Relaxed structures: ZrRu2Si2

The outermost plane of Ru on both faces of a (100) film of ZrRu2Si2 was replaced by Co, Ni or Pd. The film has 20 atoms in its cell. They relaxed, at the in-plane lattice that an earlier step gave it.

A (100) film of ZrRu2Si2, about 8 Å thick (on the ordered crystal's own axes), relaxed in PBEsol:
20
Lattice="9.3325 0 0 0 4.0503 0 0 0 19.0754" pbc="T T F"
Si 1.216 2.025 6.44
Si 8.116 2.025 6.44
Ru 2.455 0 6.499
Ru 6.878 0 6.499
Zr 4.666 2.025 6.88
Zr 0 0 8.468
Ru 2.335 2.025 8.518
Ru 6.998 2.025 8.518
Si 3.488 0 8.56
Si 5.845 0 8.56
Si 1.178 2.025 10.515
Si 8.154 2.025 10.515
Ru 2.331 0 10.557
Ru 7.001 0 10.557
Zr 4.666 2.025 10.608
Zr 0 0 12.196
Si 3.45 0 12.636
Si 5.882 0 12.636
Ru 2.212 2.025 12.576
Ru 7.121 2.025 12.576

A (100) film of ZrRu2Si2, about 8 Å thick (on the ordered crystal's own axes), relaxed in r2SCAN:
20
Lattice="9.3325 0 0 0 4.0503 0 0 0 19.0754" pbc="T T F"
Si 1.215 2.025 6.415
Si 8.117 2.025 6.415
Ru 2.45 0 6.476
Ru 6.883 0 6.476
Zr 4.666 2.025 6.843
Zr 0 0 8.476
Si 3.481 0 8.547
Si 5.852 0 8.547
Ru 2.325 2.025 8.509
Ru 7.007 2.025 8.509
Si 1.186 2.025 10.529
Si 8.147 2.025 10.529
Ru 2.341 0 10.566
Ru 6.991 0 10.566
Zr 4.666 2.025 10.599
Zr 0 0 12.232
Ru 2.216 2.025 12.6
Ru 7.116 2.025 12.6
Si 3.451 0 12.66
Si 5.882 0 12.66

A (100) film of ZrRu2Si2, about 8 Å thick (on the ordered crystal's own axes), with Co for the outermost Ru, relaxed in PBEsol:
20
Lattice="9.3325 0 0 0 4.0503 0 0 0 19.1961" pbc="T T F"
Si 1.238 2.025 6.534
Si 8.094 2.025 6.534
Co 2.235 0 6.756
Co 7.097 0 6.756
Zr 4.666 2.025 7.03
Zr 0 0 8.497
Si 3.489 0 8.574
Si 5.844 0 8.574
Ru 2.348 2.025 8.606
Ru 6.985 2.025 8.606
Ru 2.318 0 10.59
Ru 7.014 0 10.59
Si 1.177 2.025 10.622
Si 8.155 2.025 10.622
Zr 4.666 2.025 10.699
Zr 0 0 12.166
Co 2.431 2.025 12.44
Co 6.902 2.025 12.44
Si 3.428 0 12.662
Si 5.904 0 12.662

A (100) film of ZrRu2Si2, about 8 Å thick (on the ordered crystal's own axes), with Co for the outermost Ru, relaxed in r2SCAN:
20
Lattice="9.3325 0 0 0 4.0503 0 0 0 19.1961" pbc="T T F"
Si 1.243 2.025 6.503
Si 8.089 2.025 6.503
Co 2.248 0 6.73
Co 7.085 0 6.73
Zr 4.666 2.025 6.993
Zr 0 0 8.501
Si 3.482 0 8.565
Si 5.85 0 8.565
Ru 2.339 2.025 8.595
Ru 6.994 2.025 8.595
Ru 2.328 0 10.602
Ru 7.005 0 10.602
Si 1.184 2.025 10.631
Si 8.148 2.025 10.631
Zr 4.666 2.025 10.695
Zr 0 0 12.203
Co 2.419 2.025 12.466
Co 6.914 2.025 12.466
Si 3.423 0 12.693
Si 5.909 0 12.693

A (100) film of ZrRu2Si2, about 8 Å thick (on the ordered crystal's own axes), with Ni for the outermost Ru, spin-polarized, relaxed in PBEsol:
20
Lattice="9.3325 0 0 0 4.0503 0 0 0 19.1961" pbc="T T F"
Si 1.225 2.025 6.519
Si 8.107 2.025 6.519
Ni 2.197 0 6.802
Ni 7.135 0 6.802
Zr 4.666 2.025 7.052
Zr 0 0 8.529
Si 3.511 0 8.607
Si 5.821 0 8.607
Ru 2.367 2.025 8.595
Ru 6.966 2.025 8.595
Ru 2.299 0 10.601
Ru 7.033 0 10.601
Si 1.155 2.025 10.589
Si 8.177 2.025 10.589
Zr 4.666 2.025 10.667
Zr 0 0 12.144
Ni 2.469 2.025 12.394
Ni 6.863 2.025 12.394
Si 3.441 0 12.677
Si 5.891 0 12.677

A (100) film of ZrRu2Si2, about 8 Å thick (on the ordered crystal's own axes), with Ni for the outermost Ru, spin-polarized, relaxed in r2SCAN (doubtful):
20
Lattice="9.3325 0 0 0 4.0503 0 0 0 19.1961" pbc="T T F"
Si 1.231 2.025 6.487
Si 8.101 2.025 6.487
Ni 2.202 0 6.781
Ni 7.131 0 6.781
Zr 4.666 2.025 7.012
Zr 0 0 8.52
Si 3.506 0 8.603
Si 5.827 0 8.603
Ru 2.357 2.025 8.581
Ru 6.976 2.025 8.581
Ru 2.31 0 10.615
Ru 7.023 0 10.615
Si 1.161 2.025 10.593
Si 8.172 2.025 10.593
Zr 4.666 2.025 10.676
Zr 0 0 12.184
Ni 2.465 2.025 12.415
Ni 6.868 2.025 12.415
Si 3.435 0 12.709
Si 5.898 0 12.709

A (100) film of ZrRu2Si2, about 8 Å thick (on the ordered crystal's own axes), with Pd for the outermost Ru, spin-polarized, relaxed in PBEsol:
20
Lattice="9.3325 0 0 0 4.0503 0 0 0 19.1961" pbc="T T F"
Si 1.164 2.025 6.481
Si 8.168 2.025 6.481
Pd 2.312 0 6.623
Pd 7.02 0 6.623
Zr 4.666 2.025 7.031
Zr 0 0 8.591
Si 3.526 0 8.644
Si 5.806 0 8.644
Ru 2.36 2.025 8.577
Ru 6.973 2.025 8.577
Ru 2.306 0 10.619
Ru 7.026 0 10.619
Si 1.14 2.025 10.553
Zr 4.666 2.025 10.605
Si 8.193 2.025 10.553
Zr 0 0 12.165
Pd 2.354 2.025 12.573
Pd 6.978 2.025 12.573
Si 3.502 0 12.715
Si 5.831 0 12.715

A (100) film of ZrRu2Si2, about 8 Å thick (on the ordered crystal's own axes), with Pd for the outermost Ru, spin-polarized, relaxed in r2SCAN (doubtful):
20
Lattice="9.3325 0 0 0 4.0503 0 0 0 19.1961" pbc="T T F"
Si 1.162 2.025 6.457
Si 8.171 2.025 6.457
Pd 2.314 0 6.597
Pd 7.019 0 6.597
Zr 4.666 2.025 6.999
Zr 0 0 8.589
Si 3.522 0 8.637
Si 5.811 0 8.637
Ru 2.35 2.025 8.565
Ru 6.982 2.025 8.565
Ru 2.316 0 10.631
Ru 7.017 0 10.631
Si 1.144 2.025 10.559
Zr 4.666 2.025 10.607
Si 8.188 2.025 10.559
Zr 0 0 12.197
Pd 2.353 2.025 12.599
Pd 6.98 2.025 12.599
Si 3.505 0 12.739
Si 5.828 0 12.739
